Relaxed structures: MgCd3Te4

One point defect at a time was put into MgCd3Te4: Mg vacancy; Cd vacancy (site 1 of 2); O interstitial. The perfect cell has 40 atoms. Its lattice was held, and the atoms relaxed.

MgCd3Te4 (I-42m), relaxed in r2SCAN+D4:
{"group": "I-42m", "cell": {"a": 6.507, "c": 13.013}, "sites": [["Cd", "2b", 0, 0, 0.5], ["Cd", "4d", 0, 0.5, 0.25], ["Mg", "2a", 0, 0, 0], ["Te", "8i", 0.247, 0.247, 0.8764]]}

A neutral Mg vacancy in MgCd3Te4 (I-42m), 40-atom cell, relaxed in r2SCAN:
{"group": "I-4", "cell": {"a": 14.609, "c": 13.068}, "sites": [["Cd", "2a", 0, 0, 0], ["Cd", "2b", 0, 0, 0.5], ["Cd", "2c", 0, 0.5, 0.25], ["Cd", "8g", 0.095, 0.6981, 0.5054], ["Cd", "8g", 0.0999, 0.2056, 0.7461], ["Cd", "8g", 0.1015, 0.6947, 0.9947], ["Mg", "8g", 0.0993, 0.2001, 0.2494], ["Te", "8g", 0.046, 0.3628, 0.6366], ["Te", "8g", 0.05, 0.8485, 0.3749], ["Te", "8g", 0.0502, 0.3487, 0.1243], ["Te", "8g", 0.0506, 0.8498, 0.8731], ["Te", "8g", 0.2476, 0.2497, 0.375]]}

A neutral Mg vacancy in MgCd3Te4 (I-42m), 40-atom cell, relaxed in PBEsol:
{"group": "I-4", "cell": {"a": 14.481, "c": 12.952}, "sites": [["Cd", "2a", 0, 0, 0], ["Cd", "2b", 0, 0, 0.5], ["Cd", "2c", 0, 0.5, 0.25], ["Cd", "8g", 0.094, 0.6975, 0.5069], ["Cd", "8g", 0.1004, 0.2067, 0.7458], ["Cd", "8g", 0.1015, 0.6937, 0.9933], ["Mg", "8g", 0.0988, 0.2, 0.2494], ["Te", "8g", 0.045, 0.3662, 0.6401], ["Te", "8g", 0.0494, 0.8493, 0.8732], ["Te", "8g", 0.0499, 0.3497, 0.1231], ["Te", "8g", 0.0515, 0.8484, 0.3761], ["Te", "8g", 0.2478, 0.2501, 0.3762]]}

A neutral Mg vacancy in MgCd3Te4 (I-42m), 40-atom cell, relaxed in r2SCAN+D4:
{"group": "I-4", "cell": {"a": 14.55, "c": 13.013}, "sites": [["Cd", "2b", 0, 0, 0.5], ["Cd", "2c", 0, 0.5, 0.25], ["Cd", "2d", 0, 0.5, 0.75], ["Cd", "8g", 0.0946, 0.1978, 0.756], ["Cd", "8g", 0.1002, 0.7061, 0.996], ["Cd", "8g", 0.1015, 0.1943, 0.244], ["Mg", "8g", 0.099, 0.7, 0.4994], ["Te", "8g", 0.0454, 0.8644, 0.8882], ["Te", "8g", 0.0502, 0.8486, 0.3741], ["Te", "8g", 0.0503, 0.3483, 0.6251], ["Te", "8g", 0.0504, 0.3498, 0.1228], ["Te", "8g", 0.2472, 0.7498, 0.6252]]}

A neutral Cd vacancy (site 1 of 2) in MgCd3Te4 (I-42m), 40-atom cell, relaxed in r2SCAN:
{"group": "I-4", "cell": {"a": 14.609, "c": 13.068}, "sites": [["Cd", "2c", 0, 0.5, 0.25], ["Cd", "2d", 0, 0.5, 0.75], ["Cd", "8g", 0.0946, 0.1977, 0.256], ["Cd", "8g", 0.0995, 0.6999, 0.9993], ["Cd", "8g", 0.1019, 0.1935, 0.7442], ["Mg", "2a", 0, 0, 0], ["Mg", "8g", 0.1001, 0.7041, 0.4972], ["Te", "8g", 0.0468, 0.8596, 0.3879], ["Te", "8g", 0.0478, 0.3487, 0.6236], ["Te", "8g", 0.0491, 0.8519, 0.8743], ["Te", "8g", 0.0526, 0.3491, 0.1252], ["Te", "8g", 0.2492, 0.2505, 0.8747]]}

A neutral Cd vacancy (site 1 of 2) in MgCd3Te4 (I-42m), 40-atom cell, relaxed in PBEsol:
{"group": "I-4", "cell": {"a": 14.481, "c": 12.952}, "sites": [["Cd", "2c", 0, 0.5, 0.25], ["Cd", "2d", 0, 0.5, 0.75], ["Cd", "8g", 0.0938, 0.1973, 0.2572], ["Cd", "8g", 0.0991, 0.6998, 0.9993], ["Cd", "8g", 0.1022, 0.1926, 0.7431], ["Mg", "2a", 0, 0, 0], ["Mg", "8g", 0.1002, 0.7058, 0.496], ["Te", "8g", 0.0449, 0.865, 0.3907], ["Te", "8g", 0.0483, 0.3486, 0.6239], ["Te", "8g", 0.0493, 0.8511, 0.8732], ["Te", "8g", 0.0524, 0.3485, 0.1262], ["Te", "8g", 0.2493, 0.2493, 0.8739]]}

A neutral Cd vacancy (site 1 of 2) in MgCd3Te4 (I-42m), 40-atom cell, relaxed in r2SCAN+D4:
{"group": "I-4", "cell": {"a": 14.55, "c": 13.013}, "sites": [["Cd", "2c", 0, 0.5, 0.25], ["Cd", "2d", 0, 0.5, 0.75], ["Cd", "8g", 0.0942, 0.1975, 0.2568], ["Cd", "8g", 0.0993, 0.7, 0.9993], ["Cd", "8g", 0.1019, 0.1931, 0.7435], ["Mg", "2a", 0, 0, 0], ["Mg", "8g", 0.1002, 0.7046, 0.497], ["Te", "8g", 0.0463, 0.8611, 0.3896], ["Te", "8g", 0.0477, 0.3487, 0.6234], ["Te", "8g", 0.0491, 0.8519, 0.8741], ["Te", "8g", 0.0529, 0.349, 0.1254], ["Te", "8g", 0.2489, 0.2502, 0.8745]]}

A neutral O interstitial in MgCd3Te4 (I-42m), 40-atom cell, relaxed in r2SCAN:
41
Lattice="-3.2667 -9.8001 6.534 3.2667 9.8001 6.534 -9.8001 3.2667 6.534" pbc="T T T"
Cd -3.176 -0.118 3.136
Cd 0.032 3.245 3.224
Te -4.799 1.487 4.762
Te -1.591 -1.696 4.878
Te -1.593 4.846 4.872
Mg -3.167 3.086 6.368
Mg -3.285 -3.22 6.488
Cd -6.472 0.02 6.492
Cd 0.088 6.457 6.466
O -4.605 3.939 7.142
Te -4.815 -8.212 8.094
Te -4.881 -1.647 8.139
Te -8.115 1.661 8.126
Te -1.593 8.096 8.057
Te -1.711 -4.774 8.167
Te -1.61 1.618 8.173
Te -5.23 5.173 8.439
Cd -6.489 -3.313 9.788
Cd -9.713 -0.015 9.762
Cd -3.244 -0.026 9.785
Cd 0.091 3.212 9.78
Cd -3.147 6.553 9.829
Cd -6.643 3.226 9.965
Te -11.344 -4.943 11.435
Te -8.094 -1.638 11.43
Te -1.564 -1.612 11.442
Te -4.886 1.592 11.449
Te -1.544 4.872 11.424
Te -4.888 8.133 11.445
Te -8.22 4.935 11.541
Mg -12.988 -6.537 13.032
Cd -9.912 -3.093 13.025
Cd -3.219 3.246 13.043
Mg -6.492 -0.032 13.059
Cd -9.814 3.198 13.118
Mg -6.49 6.512 13.064
Te -8.087 1.587 14.677
Te -4.865 4.894 14.654
Te -8.083 8.128 14.679
Cd -9.749 0.008 16.334
Cd -6.428 3.221 16.326

A neutral O interstitial in MgCd3Te4 (I-42m), 40-atom cell, relaxed in PBEsol:
41
Lattice="-3.238 -9.7141 6.4759 3.238 9.7141 6.4759 -9.7141 3.238 6.4759" pbc="T T T"
Cd -3.152 -0.117 3.111
Cd 0.026 3.217 3.195
Te -4.76 1.472 4.72
Te -1.567 -1.673 4.824
Te -1.57 4.817 4.827
Mg -3.125 3.058 6.322
Mg -3.263 -3.185 6.425
Cd -6.417 0.016 6.428
Cd 0.097 6.403 6.41
O -4.633 3.848 7.055
Te -4.784 -8.133 8.031
Te -1.569 8.015 7.99
Te -1.697 -4.73 8.107
Te -4.849 -1.621 8.077
Te -8.03 1.641 8.057
Te -1.579 1.596 8.118
Te -5.203 5.119 8.356
Cd -6.433 -3.28 9.704
Cd -9.622 -0.011 9.669
Cd -3.218 -0.023 9.702
Cd 0.106 3.182 9.7
Cd -3.121 6.472 9.72
Cd -6.594 3.201 9.888
Te -11.224 -4.888 11.334
Te -8.029 -1.623 11.322
Te -1.554 -1.601 11.334
Te -4.835 1.59 11.343
Te -1.534 4.817 11.311
Te -4.828 8.06 11.32
Te -8.166 4.89 11.438
Mg -12.87 -6.474 12.917
Cd -9.825 -3.047 12.916
Mg -6.432 -0.027 12.948
Cd -3.187 3.22 12.928
Mg -6.426 6.456 12.942
Cd -9.731 3.166 13.004
Te -4.811 4.845 14.53
Te -8.022 1.587 14.558
Te -8.013 8.064 14.553
Cd -9.661 0.009 16.19
Cd -6.367 3.195 16.183

A neutral O interstitial in MgCd3Te4 (I-42m), 40-atom cell, relaxed in r2SCAN+D4:
41
Lattice="-3.2535 -9.7606 6.5064 3.2535 9.7606 6.5064 -9.7606 3.2535 6.5064" pbc="T T T"
Cd -3.154 -0.125 3.114
Cd 0.029 3.232 3.215
Te -4.774 1.472 4.735
Te -1.581 -1.691 4.858
Te -1.594 4.823 4.86
Mg -3.169 3.073 6.344
Cd 0.093 6.428 6.435
Mg -3.275 -3.203 6.46
Cd -6.447 0.02 6.459
Cd -0.024 -0.064 6.564
O -4.631 3.904 7.097
Te -1.585 8.063 8.014
Te -4.791 -8.178 8.057
Te -1.712 -4.748 8.138
Te -4.864 -1.639 8.106
Te -1.612 1.622 8.144
Te -8.077 1.658 8.088
Te -5.214 5.152 8.404
Cd -6.463 -3.3 9.749
Cd -9.666 -0.013 9.718
Cd -3.233 -0.026 9.746
Cd 0.1 3.197 9.74
Cd -3.123 6.516 9.777
Cd -6.62 3.214 9.93
Te -11.29 -4.924 11.39
Te -8.059 -1.629 11.386
Te -1.553 -1.604 11.394
Te -4.866 1.587 11.404
Te -1.531 4.85 11.376
Te -4.862 8.091 11.389
Te -8.192 4.917 11.5
Mg -12.932 -6.509 12.975
Cd -9.875 -3.071 12.974
Mg -6.467 -0.027 13.007
Cd -3.203 3.235 12.988
Mg -6.461 6.486 13.006
Te -8.055 1.586 14.616
Te -4.845 4.876 14.591
Te -8.044 8.096 14.616
Cd -9.705 0.007 16.265
Cd -6.396 3.207 16.26
